Monoclinic ZnHfNbC from first principles

ZnHfNbC was modelled from MgHf2C (R-3m) by making a 1 + 1 superlattice of Hf and Nb (11-20) planes (on the ordered crystal's own axes), then replacing Mg by Zn.

The geometry is from r2SCAN (our DFT code, 500 eV cutoff) under symmetry constraints. Single-point runs followed with optB88-vdW (VASP). Values from PBEsol (our DFT code) and the machine-learned potential MACE-MPA-0 follow a separate relaxation.

Computing times, on virtual CPUs of a shared AMD EPYC server
Method | k-points | One run
r2SCAN (our DFT code) | 11×7×5 | 87 s on 1 CPU
PBEsol (our DFT code) | 11×7×5 | 53 s on 1 CPU
optB88-vdW (VASP) | 11×7×5 | not given
r2SCAN+SOC (our DFT code) | 11×7×5 | 1.8 min on 2 CPUs
MACE-MPA-0 | n/a | under 1 s on 1 CPU
PBEsol+DMFT (w2dynamics) | 12×6×6 | not given
One run is the wall time to compute the 8-atom cell from scratch, at fixed geometry with those k-points, plus any analysis of its bands, orbitals and charges, which differs between methods. DMFT's k-points and times are for primitive cells, which can have fewer atoms, and one run covers its bands and all the iterations of its loop.

The formation energy's elemental references include diamond-cubic C. The density of states is a broadened average over interpolated bands, and can be 20% or more from the value at the Fermi level itself.

Monoclinic, P2/m (No. 10), with a = 5.527 Å, b = 3.196 Å, c = 7.126 Å, β = 105.0°
C 1g (1/2, 0, 1/2), 1f (0, 1/2, 1/2)
Zn 1a (0, 0, 0), 1e (1/2, 1/2, 0)
Nb 2m (0.223, 0, 0.674)
Hf 2n (0.270, 1/2, 0.314)

Property | Method and value
Formation energy (eV/atom) | r2SCAN gives −0.548, PBEsol gives −0.500, MACE-MPA-0 gives −0.503
Volume per atom (Å³) | r2SCAN gives 15.20, PBEsol gives 14.88, MACE-MPA-0 gives 15.58
Bulk modulus (GPa) | r2SCAN gives 147, PBEsol gives 150, MACE-MPA-0 gives 124
Density of states at E_F (states/eV per atom) | r2SCAN gives 0.49, PBEsol gives 0.57, optB88-vdW gives 0.57
Shear modulus (GPa) | r2SCAN gives 61, MACE-MPA-0 gives 64
Debye temperature from elasticity (K) | r2SCAN gives 342, MACE-MPA-0 gives 348

It has no band gap in r2SCAN, and the states at the Fermi level are mainly Nb d and Hf d. Dynamical mean-field theory (PBEsol+DMFT in w2dynamics; U = 3 eV and J = 0.48 eV on Nb d) describes the paramagnet at 600 K. Such results depend on U and J. The paramagnet is a Fermi liquid. It has a mass enhancement of 1.0 and no large unscreened d moment.

At 0 K, PBEsol finds no imaginary vibration at the zone centre.